Relaxed structures: CsPbI3

Films of CsPbI3 with (010) faces were cut to different thicknesses. Each has the bulk's composition, and bare surfaces. The in-plane lattice was held at the bulk's, and all atoms relaxed.

The (010) surface of CsPbI3 (Pnma), 4.8 Å film, relaxed in PBEsol (VASP):
20
Lattice="17.6435 0 0 0 10.4318 0 0 0 15.3816" pbc="T T F"
I 12.011 2.458 5.021
I 14.454 7.674 5.021
Pb 9.692 3.716 6.451
Pb 16.773 8.931 6.451
I 0.829 3.404 6.69
I 7.993 8.62 6.69
Cs 14.715 4.371 6.841
Cs 11.75 9.587 6.841
I 6.432 4.62 7.404
I 2.39 9.836 7.404
I 15.254 0.596 7.978
I 11.212 5.812 7.978
Cs 5.893 0.844 8.54
Cs 2.928 6.06 8.54
I 9.651 1.812 8.691
I 16.814 7.028 8.691
Pb 0.87 1.5 8.93
Pb 7.951 6.716 8.93
I 3.189 2.758 10.361
I 5.632 7.973 10.361

The (010) surface of CsPbI3 (Pnma), 7.1 Å film, relaxed in PBEsol (VASP):
30
Lattice="17.6435 0 0 0 10.4318 0 0 0 17.7631" pbc="T T F"
I 9.796 1.732 5.331
I 16.67 6.948 5.331
I 6.353 4.744 5.752
I 2.469 9.96 5.752
Cs 6.109 0.77 6.218
Cs 2.713 5.985 6.218
Pb 9.342 4.391 6.556
Pb 17.123 9.607 6.556
I 0.024 2.839 6.776
I 8.798 8.055 6.776
Cs 10.978 0.241 8.882
Pb 1.637 1.383 8.882
I 8.021 2.853 8.882
I 3.96 3.21 8.882
I 11.692 4.342 8.882
Cs 15.487 5.457 8.882
Pb 7.184 6.599 8.882
I 0.801 8.069 8.882
I 4.862 8.426 8.882
I 14.773 9.558 8.882
I 0.024 2.839 10.987
I 8.798 8.055 10.987
Pb 9.342 4.391 11.207
Pb 17.123 9.607 11.207
Cs 6.109 0.77 11.545
Cs 2.713 5.985 11.545
I 6.353 4.744 12.012
I 2.469 9.96 12.012
I 9.796 1.732 12.432
I 16.67 6.948 12.432

The (010) surface of CsPbI3 (Pnma), 9.5 Å film, relaxed in PBEsol (VASP):
40
Lattice="17.6435 0 0 0 10.4318 0 0 0 20.1447" pbc="T T F"
I 12.398 2.196 6.27
I 14.067 7.411 6.27
I 6.678 4.765 6.439
I 2.144 9.981 6.439
I 0.26 3.578 6.492
I 8.562 8.794 6.492
Cs 5.73 0.838 6.79
Pb 9.796 3.553 6.848
Cs 3.091 6.054 6.79
Pb 16.669 8.769 6.848
Cs 14.654 4.365 8.401
Cs 11.812 9.58 8.401
Pb 1.189 1.66 8.617
Pb 7.633 6.876 8.617
I 15.669 0.38 8.809
I 10.797 5.596 8.809
I 8.816 1.715 9.041
I 0.006 6.931 9.041
I 3.852 3.095 9.14
I 4.969 8.311 9.14
I 12.674 2.12 11.004
I 13.791 7.336 11.004
I 17.637 3.5 11.104
I 8.828 8.716 11.104
I 6.847 4.836 11.336
I 1.975 10.052 11.336
Pb 10.011 3.555 11.528
Pb 16.455 8.771 11.528
Cs 5.832 0.851 11.743
Cs 2.99 6.067 11.743
Pb 0.974 1.663 13.297
Pb 7.847 6.879 13.297
Cs 14.552 4.378 13.355
Cs 11.913 9.593 13.355
I 15.499 0.451 13.705
I 9.082 1.638 13.653
I 10.966 5.667 13.705
I 17.384 6.854 13.653
I 3.576 3.02 13.875
I 5.246 8.236 13.875
